Relaxed structures: TiSiGe

Films of TiSiGe with (100) faces were cut to different thicknesses. Each has the bulk's composition, and bare surfaces. Indices refer to the conventional cell of the ordered crystal (C2/m). The in-plane lattice was held at the bulk's, and all atoms relaxed.

TiSiGe (C2/m), relaxed in PBEsol (VASP):
{"group": "C2/m", "cell": {"a": 13.74, "b": 3.577, "c": 7.231, "beta": 90.03}, "sites": [["Ge", "4i", 0.0629, 0.5, 0.373], ["Ge", "4i", 0.2495, 0.5, 0.6326], ["Si", "4i", 0.0594, 0.5, 0.8773], ["Si", "4i", 0.2498, 0, 0.8826], ["Ti", "4i", 0.1035, 0, 0.6313], ["Ti", "4i", 0.1038, 0, 0.1189]]}

The (100) surface of TiSiGe (C2/m), 6.9 Å film, relaxed in PBEsol (VASP):
12
Lattice="7.2308 0 0 0 3.5766 0 0 0 18.2352" pbc="T T F"
Ge 2.71 1.788 6.519
Si 6.333 1.788 6.661
Ti 0.868 0 7.114
Ti 4.556 0 7.097
Ge 2.66 0 9.108
Si 6.379 0 9.122
Si 0.849 1.788 9.114
Ge 4.568 1.788 9.128
Ti 2.671 1.788 11.139
Ti 6.36 1.788 11.121
Si 0.894 0 11.574
Ge 4.517 0 11.716

The (100) surface of TiSiGe (C2/m), 13.7 Å film, relaxed in PBEsol (VASP):
24
Lattice="7.2308 0 0 0 3.5766 0 0 0 25.1037" pbc="T T F"
Ge 2.71 1.788 6.514
Si 6.333 1.788 6.644
Ti 0.867 0 7.128
Ti 4.558 0 7.114
Ge 2.653 0 9.106
Si 6.381 0 9.112
Si 0.85 1.788 9.109
Ge 4.566 1.788 9.102
Ti 2.664 1.788 11.14
Ti 6.368 1.788 11.135
Si 0.885 0 11.732
Ge 4.53 0 11.684
Ge 2.694 0 13.419
Si 6.339 0 13.372
Ti 0.856 1.788 13.969
Ti 4.56 1.788 13.964
Si 0.842 0 15.992
Ge 4.571 0 15.998
Ge 2.658 1.788 16.002
Si 6.374 1.788 15.995
Ti 2.666 0 17.99
Ti 6.357 0 17.976
Si 0.89 1.788 18.46
Ge 4.514 1.788 18.59

The (100) surface of TiSiGe (C2/m), 20.6 Å film, relaxed in PBEsol (VASP):
36
Lattice="7.2308 0 0 0 3.5766 0 0 0 31.9722" pbc="T T F"
Ge 2.711 1.788 6.516
Si 6.334 1.788 6.65
Ti 0.868 0 7.127
Ti 4.559 0 7.114
Ge 2.654 0 9.103
Si 6.381 0 9.108
Si 0.851 1.788 9.109
Ge 4.566 1.788 9.104
Ti 2.663 1.788 11.138
Ti 6.369 1.788 11.131
Si 0.885 0 11.728
Ge 4.53 0 11.683
Ge 2.693 0 13.414
Si 6.34 0 13.364
Ti 0.856 1.788 13.975
Ti 4.56 1.788 13.972
Si 0.843 0 15.989
Ge 4.569 0 15.977
Ge 2.651 1.788 15.995
Si 6.377 1.788 15.983
Ti 2.66 0 18
Ti 6.364 0 17.997
Si 0.88 1.788 18.608
Ge 4.527 1.788 18.558
Si 6.335 1.788 20.244
Ge 2.69 1.788 20.289
Ti 0.851 0 20.841
Ti 4.557 0 20.834
Ge 2.654 0 22.868
Si 6.37 0 22.863
Si 0.839 1.788 22.864
Ge 4.566 1.788 22.869
Ti 6.353 1.788 24.845
Ti 2.661 1.788 24.858
Si 0.886 0 25.322
Ge 4.509 0 25.456
